Computed properties of Sr2NiO2Br2 (I4/mmm)

The starting structure is a calculated one, made by putting other elements into a structure from the Materials Project or the Crystallography Open Database and relaxing it with the learned potential PET-OMat.

We optimised the atoms and lattice with plane-wave rev-vdW-DF2 in VASP, keeping the symmetry. We then ran OFR2 (VASP), r2SCAN+D3(BJ) (VASP) and the hybrid HSE06+D3(BJ) (VASP) on the result.

Computing times, on virtual CPUs of a shared Intel Xeon server
Method | k-points | One run
rev-vdW-DF2 (VASP) | 9×9×9 | 2.4 min on 8 CPUs
OFR2 (VASP) | 9×9×9 | 4.2 min on 6 CPUs
r2SCAN+D3(BJ) (VASP) | 9×9×9 | 6.9 min on 6 CPUs
HSE06+D3(BJ) (VASP) | 5×5×5 | 59 min on 16 CPUs
One run is the wall time to compute the 7-atom cell from scratch, at fixed geometry with those k-points, plus any analysis of its bands, orbitals and charges, which differs between methods.

rev-vdW-DF2 often misses the gap of magnetic compounds like this one. The formation energy's elemental references include the Br2 molecule. OFR2 is an orbital-free form of r2SCAN, made for metals, which takes the density's Laplacian in place of the kinetic energy density. The density of states is a broadened average over interpolated bands, and can be 20% or more from the value at the Fermi level itself. The spins were started parallel. A review of the runs doubts the spin moment per atom from HSE06+D3(BJ) (VASP), as the run may have ended in a false, metastable or unconverged electronic or spin state.

Property | Method and value
Formation energy (eV/atom) | rev-vdW-DF2 gives −2.186
Spin moment per atom (μB) | rev-vdW-DF2 gives 0.09, OFR2 gives 0.15, r2SCAN+D3(BJ) gives 0.17, HSE06+D3(BJ) gives 0.00
Volume per atom (Å³) | rev-vdW-DF2 gives 19.60
Density of states within 0.4 eV of E_F (states/eV per atom) | rev-vdW-DF2 gives 0.43, OFR2 gives 0.30, r2SCAN+D3(BJ) gives 0.25

It has no band gap in rev-vdW-DF2, and the states at the Fermi level are mainly Ni d.

data_Sr2NiO2Br2
_symmetry_space_group_name_H-M 'I4/mmm'
_symmetry_Int_Tables_number 139
_cell_length_a 3.911
_cell_length_b 3.911
_cell_length_c 17.937
_cell_angle_alpha 90
_cell_angle_beta 90
_cell_angle_gamma 90
loop_
_atom_site_label
_atom_site_fract_x
_atom_site_fract_y
_atom_site_fract_z
O1 0 0.5 0
Ni1 0 0 0
Br1 0 0 0.1776
Sr1 0 0 0.4045